Crystal record: Nb2C3 (Cmcm)

This crystal was built from Nb2B3 (Cmcm) by replacing B by C.

Structure relaxed by r2SCAN in the program VASP. Relaxed separately: PBEsol (VASP) and the machine-learned potential PET-MAD-S 1.6.

Computing times, on virtual CPUs of a shared AMD EPYC server
Method | k-points | One run
r2SCAN (VASP) | 10×9×9 | not given
PBEsol (VASP) | 10×9×9 | not given
PET-MAD-S 1.6 | n/a | under 1 s on 1 CPU
PBEsol+DMFT (w2dynamics) | 12×10×12 | 30 min on 8 CPUs
One run is the wall time to compute the 10-atom cell from scratch, at fixed geometry with those k-points, plus any analysis of its bands, orbitals and charges, which differs between methods. DMFT's k-points and times are for primitive cells, which can have fewer atoms, and one run covers its bands and all the iterations of its loop.

The cell's proportions changed by 39% as it relaxed. A machine-learned potential finds that this structure, once disturbed, distorts and gains at least 323 meV per atom. The formation energy's elemental references include diamond-cubic C. The density of states is a broadened average over interpolated bands, and can be 20% or more from the value at the Fermi level itself.

Formation energy (eV/atom): r2SCAN gives 0.262, PBEsol gives 0.270, PET-MAD-S 1.6 gives 0.274
Volume per atom (Å³): r2SCAN gives 10.18, PBEsol gives 9.87, PET-MAD-S 1.6 gives 10.11
Density of states at E_F (states/eV per atom): r2SCAN gives 0.31, PBEsol gives 0.33

It has no band gap in r2SCAN, and the states at the Fermi level are mainly Nb d and C p. Dynamical mean-field theory (PBEsol+DMFT in w2dynamics; U = 3 eV and J = 0.48 eV on Nb d) describes the paramagnet at 600 K. Such results depend on U and J. The paramagnet is a Fermi liquid. It has a mass enhancement of 1.1 and no large unscreened d moment.

At 0 K, PET-MAD-S 1.6 finds it unstable, with imaginary vibration at the zone centre (down to 201i cm⁻¹). In r2SCAN it is unstable against its elements.

data_Nb2C3
_symmetry_space_group_name_H-M 'Cmcm'
_symmetry_Int_Tables_number 63
_cell_length_a 2.91
_cell_length_b 17.949
_cell_length_c 3.899
_cell_angle_alpha 90
_cell_angle_beta 90
_cell_angle_gamma 90
loop_
_atom_site_label
_atom_site_fract_x
_atom_site_fract_y
_atom_site_fract_z
C1 0 0.4007 0.25
C2 0 0.4759 0.25
C3 0 0.6834 0.25
Nb1 0 0.0754 0.25
Nb2 0 0.1951 0.75